Orthorhombic Ag2FeMn3O8 from first principles

The starting structure is that of NaFeSnO4 (Pmc21), with the Fe on one of its sites replaced by Mn, Na replaced by Ag, and Sn replaced by Mn.

VASP relaxed the atoms and the lattice in PBE+U, with PBE PAW potentials (O, Mn_pv, Fe_pv, Ag), a 520 eV cutoff, Gaussian smearing of 0.05 eV, U = 3.9 eV on Mn d, U = 5.3 eV on Fe d and 8×2×3 k-points along the computed cell's own vectors. r2SCAN was run once at that geometry, with no U, from the same starting spins. The spins are collinear and spin–orbit coupling is left out, so no moment has an orbital part. An atom's moment is the part within a sphere round it, so the atoms' moments needn't add up to the cell's. In a test, such moments on V to Ni lay typically 0.2 to 0.4 μB from measured ordered moments. In a test, a search of spin orders like the one below ended with antiparallel spins for three in four known antiferromagnets, and with parallel ones for seven in eight ferromagnets.

Computing times, on virtual CPUs of a shared Intel Xeon server
Method | k-points | Work | Runs | Total CPU time
PBE+U (VASP) | 8×2×3 | 1 cell of 28 atoms, relaxed | 4 | 4.1 h
r2SCAN (VASP) | 8×2×3 | 1 cell of 28 atoms, fixed geometry | 1 | 2.6 h
A total includes any relaxation, mostly from another method's geometry, and further runs for band edges, spin states, other properties or references, whose cells and meshes can differ.

The PBE+U formation energy is against the pure elements, each relaxed by the same method but with no U on Mn or Fe. It includes the fitted corrections of Wang et al. (2021) that the Materials Project uses: −0.687 eV for each O, −1.668 eV for each Mn and −2.256 eV for each Fe. In a test on known compounds, such values lay typically 0.05 eV per atom from measured enthalpies, and over 0.18 in one case of ten. It doesn't show whether the crystal is stable against other compounds.

The crystal is orthorhombic, Pmc21 (No. 26), with a = 2.955 Å, b = 10.930 Å, c = 9.489 Å. These and the sites are of the conventional cell, and the computed one has 28 atoms.

Element | Site | Position | Spin moment in PBE+U (μB) | Spin moment in r2SCAN (μB)
O | 2a | 0, 0.6779, 0.4216 | −0.04 | 0.07
O | 2b | 1/2, 0.1824, 0.0714 | 0.06 | 0.16
O | 2a | 0, 0.3883, 0.1832 | −0.07 | 0.02
O | 2b | 1/2, 0.0961, 0.7942 | 0.13 | 0.22
O | 2a | 0, 0.0400, 0.5326 | −0.02 | 0.07
O | 2b | 1/2, 0.4673, 0.4713 | −0.08 | −0.01
O | 2a | 0, 0.7425, 0.1294 | −0.08 | 0.03
O | 2b | 1/2, 0.2344, 0.4042 | −0.16 | −0.07
Mn | 2a | 0, 0.3562, 0.4227 | 3.94 | 3.76
Mn | 2b | 1/2, 0.1479, 0.5915 | 3.41 | 3.14
Mn | 2b | 1/2, 0.3579, 0.0514 | 3.38 | 3.10
Fe | 2a | 0, 0.1310, 0.9324 | 4.27 | 4.08
Ag | 2a | 0, 0.1008, 0.2573 | −0.02 | 0.02
Ag | 2b | 1/2, 0.5842, 0.2368 | −0.04 | 0.00

Net spin moment of the 28-atom cell: PBE+U gives 30.00 μB, r2SCAN gives 30.00 μB
Formation energy: PBE+U gives −1.474 eV/atom
Volume: PBE+U gives 10.95 Å³ per atom

In PBE+U the state given has parallel spins, and a gap at the computed k-points. Its spins started with sizes of 5 μB on Mn and 5 μB on Fe. The crystal was first relaxed from a start with parallel spins, and two other patterns of signs were then tried at that geometry. The first state is the one given. The nearest other had antiparallel spins that cancel, and lay 10 meV per atom of Fe or Mn above it. An order that wasn't tried may lie lower. The relaxation kept the symmetry of the atoms and their starting spins. Any distortions of under 0.02 Å were then averaged out.